Relaxed structures: Ge2Si3

Films of Ge2Si3 with (001) faces were cut to different thicknesses. Hydrogen caps every broken bond. Indices refer to the conventional cell of the ordered crystal (C2/m). On the cubic axes of the simpler crystal in which Si and Ge aren't told apart, (001) is of the type {511}. The in-plane lattice was held at the bulk's, and all atoms relaxed.

Ge2Si3 (C2/m), relaxed in PBEsol (GPAW):
{"group": "C2/m", "cell": {"a": 20.311, "b": 3.918, "c": 5.527, "beta": 105.76}, "sites": [["Ge", "4i", 0.0511, 0, 0.921], ["Ge", "4i", 0.1509, 0.5, 0.5211], ["Si", "4i", 0.0497, 0.5, 0.6685], ["Si", "4i", 0.152, 0, 0.2702], ["Si", "4i", 0.2498, 0, 0.1205]]}

The (001) surface of Ge2Si3 (C2/m), 5.3 Å film, hydrogen-capped, relaxed in PBEsol (GPAW):
20
Lattice="10.3427 0.0002 0 -0.7423 3.8475 0 0 0 19.8902" pbc="T T F"
H 6.988 3.344 6.797
H 9.452 3.819 6.805
H 4.939 2.145 7.14
H 4.641 3.694 7.14
H 1.796 0.347 7.461
Ge 8.22 3.581 7.724
Si 4.867 0.939 8.011
Si 2.673 0.516 8.675
Si 8.467 1.634 9.079
Ge 6.27 1.21 9.924
Ge 1.856 2.353 9.967
Si -0.341 1.93 10.812
Si 5.453 3.047 11.215
Si 3.259 2.624 11.879
Ge 9.506 3.83 12.167
H 6.33 3.217 12.429
H 3.187 1.418 12.75
H 2.743 3.717 12.75
H 1.139 0.22 13.093
H 8.274 3.592 13.086

The (001) surface of Ge2Si3 (C2/m), 10.6 Å film, hydrogen-capped, relaxed in PBEsol (GPAW):
30
Lattice="10.3427 0.0002 0 -0.7423 3.8475 0 0 0 25.2097" pbc="T T F"
H 9.441 3.817 6.729
H 6.975 3.341 6.752
H 4.877 2.135 7.129
H 4.579 3.681 7.129
H 1.741 0.336 7.579
Ge 8.219 3.581 7.664
Si 4.833 0.933 8.009
Si 2.664 0.514 8.76
Si 8.484 1.637 9.022
Ge 6.285 1.213 9.89
Ge 1.874 2.357 10.068
Si -0.37 1.924 10.807
Si 5.506 3.058 11.211
Si 3.324 2.637 11.968
Ge 9.248 3.78 12.147
Ge 7.004 3.347 13.062
Si 3.328 0.642 13.242
Si 1.145 0.221 13.999
Si 7.022 1.355 14.403
Ge 4.778 0.922 15.142
Ge 0.367 2.066 15.32
Si 8.51 1.642 16.188
Si 3.988 2.765 16.45
Si 1.818 2.346 17.201
Ge 8.033 3.545 17.546
H 4.911 2.943 17.631
H 1.775 1.144 18.081
H 1.331 3.446 18.081
H 6.811 3.31 18.481
H 9.277 3.785 18.458

The (001) surface of Ge2Si3 (C2/m), 16.0 Å film, hydrogen-capped, relaxed in PBEsol (GPAW):
40
Lattice="10.3427 0.0002 0 -0.7423 3.8475 0 0 0 30.5293" pbc="T T F"
H 9.449 3.818 6.735
H 6.983 3.343 6.77
H 4.867 2.133 7.11
H 4.569 3.678 7.11
H 1.737 0.335 7.594
Ge 8.231 3.584 7.676
Si 4.831 0.932 7.992
Si 2.669 0.515 8.767
Si 8.494 1.639 9.034
Ge 6.282 1.212 9.872
Ge 1.881 2.358 10.078
Si -0.36 1.926 10.822
Si 5.5 3.057 11.19
Si 3.328 2.638 11.981
Ge 9.258 3.782 12.165
Ge 6.998 3.346 13.035
Si 3.333 0.643 13.259
Si 1.153 0.222 14.029
Si 7.02 1.355 14.371
Ge 4.788 0.924 15.165
Ge 0.389 2.07 15.364
Si 8.5 1.64 16.159
Si 4.025 2.772 16.501
Si 1.844 2.351 17.27
Ge 7.78 3.496 17.494
Ge 5.52 3.06 18.364
Si 1.849 0.357 18.549
Si 9.278 3.785 19.339
Si 5.538 1.068 19.707
Ge 3.297 0.636 20.451
Ge 9.238 1.782 20.658
Si 7.027 1.356 21.495
Si 2.508 2.479 21.762
Si 0.346 2.062 22.537
H 3.441 2.659 22.935
Ge 6.546 3.258 22.853
H 0.31 0.861 23.419
H -0.134 3.163 23.419
H 5.329 3.024 23.794
H 7.795 3.499 23.76
